Relaxed structures: YRh2

Biaxial strain was applied to YRh2 in the (001) plane. Positive strain is tensile. The atoms and the rest of the lattice relaxed, so that the only stress is the imposed one.

YRh2 (Fd-3m), -0.75% biaxial strain in the (001) plane, relaxed in PBEsol (ABINIT):
{"group": "I4_1/amd", "origin": 2, "cell": {"a": 5.227, "c": 7.512}, "sites": [["Rh", "8c", 0, 0, 0], ["Y", "4b", 0, 0.25, 0.375]]}

YRh2 (Fd-3m), -1.5% biaxial strain in the (001) plane, relaxed in PBEsol (ABINIT):
{"group": "I4_1/amd", "origin": 2, "cell": {"a": 5.187, "c": 7.576}, "sites": [["Rh", "8c", 0, 0, 0], ["Y", "4b", 0, 0.25, 0.375]]}

YRh2 (Fd-3m), -2.25% biaxial strain in the (001) plane, relaxed in PBEsol (ABINIT):
{"group": "I4_1/amd", "origin": 2, "cell": {"a": 5.148, "c": 7.642}, "sites": [["Rh", "8c", 0, 0, 0], ["Y", "4b", 0, 0.25, 0.375]]}

YRh2 (Fd-3m), -2.25% biaxial strain in the (001) plane, other dimensions held, relaxed in PBEsol (ABINIT):
{"group": "I4_1/amd", "origin": 2, "cell": {"a": 5.148, "c": 7.447}, "sites": [["Rh", "8c", 0, 0, 0], ["Y", "4b", 0, 0.25, 0.375]]}
